Hexagonal Hf2GeO3 from first principles

This crystal was derived from Ti2GeO3 (P-6m2; itself made from TiO by substitution) by replacing Ti by Hf.

How was it computed?
The geometry is from PBEsol (VASP, 520 eV cutoff) under symmetry constraints.

Computing times, on virtual CPUs of a shared server
Method | k-points | One run
PBEsol (VASP) | 14×14×4 | 2.5 min on 1 CPU
SCAN (VASP) | 14×14×4 | 4 min on 2 CPUs
One run is the wall time to compute the 6-atom cell from scratch, at fixed geometry with those k-points, plus any analysis of its bands, orbitals and charges, which differs between methods.

A machine-learned potential finds that this structure, once disturbed, distorts and gains at least 44 meV per atom. The density of states is a broadened average over interpolated bands, and can be 20% or more from the value at the Fermi level itself.

Where are the atoms?
The crystal is hexagonal (P-6m2). Its primitive cell in JSON:
{"lattice_angstrom": [[3.0328, 0.0, 0.0], [-1.5164, 2.6265, 0.0], [0.0, 0.0, 9.8536]], "species": ["O", "O", "O", "Hf", "Hf", "Ge"], "fractional": [[0.0, 0.0, 0.2288], [0.0, 0.0, 0.5], [0.0, 0.0, 0.7712], [0.6667, 0.3333, 0.3472], [0.6667, 0.3333, 0.6528], [0.6667, 0.3333, 0.0]]}

What does the calculation predict?
Method | Formation energy (eV/atom) | Volume per atom (Å³) | Density of states at E_F (states/eV per atom)
PBEsol | −2.099 | 13.08 | 0.59

It has no band gap in PBEsol. The machine-learned potential MACE-MPA-0 has no result, as it relaxes the parent to another structure.